Relaxed structures: Sn3N4

Biaxial strain was applied to Sn3N4 in the (0001) plane. Positive strain is tensile. The atoms and the rest of the lattice relaxed, so that the only stress is the imposed one.

Sn3N4 (P63/m), +1% biaxial strain in the (0001) plane, relaxed in PBEsol:
{"group": "P6_3/m", "cell": {"a": 8.92, "c": 3.418}, "sites": [["N", "2d", "1/3", "2/3", 0.75], ["N", "6h", 0.0149, 0.33, 0.25], ["Sn", "6h", 0.159, 0.4082, 0.75]]}

Sn3N4 (P63/m), +2% biaxial strain in the (0001) plane, relaxed in PBEsol:
{"group": "P6_3/m", "cell": {"a": 9.008, "c": 3.402}, "sites": [["N", "2d", "1/3", "2/3", 0.75], ["N", "6h", 0.0177, 0.3309, 0.25], ["Sn", "6h", 0.1631, 0.4082, 0.75]]}

Sn3N4 (P63/m), +3% biaxial strain in the (0001) plane, relaxed in PBEsol:
{"group": "P6_3/m", "cell": {"a": 9.096, "c": 3.385}, "sites": [["N", "2d", "1/3", "2/3", 0.75], ["N", "6h", 0.0202, 0.3316, 0.25], ["Sn", "6h", 0.1668, 0.4084, 0.75]]}

Sn3N4 (P63/m), +3% biaxial strain in the (0001) plane, other dimensions held, relaxed in PBEsol:
{"group": "P6_3/m", "cell": {"a": 9.096, "c": 3.436}, "sites": [["N", "2d", "1/3", "2/3", 0.75], ["N", "6h", 0.0231, 0.3319, 0.25], ["Sn", "6h", 0.1679, 0.4075, 0.75]]}
